Relaxed structures: InAs

One point defect at a time was put into InAs: In vacancy; As vacancy; In-on-As antisite. The perfect cell has 32 atoms. Its lattice was held, and the atoms relaxed.

A neutral In-on-As antisite in InAs (F-43m), 32-atom cell, spin-polarized, relaxed in PBEsol (VASP):
{"group": "I-43m", "cell": {"a": 12.183}, "sites": [["As", "6b", 0, 0, 0.5], ["As", "24g", 0.0001, 0.252, 0.748], ["In", "2a", 0, 0, 0], ["In", "8c", 0.1303, 0.1303, 0.8697], ["In", "24g", 0.1237, 0.1237, 0.3743]]}
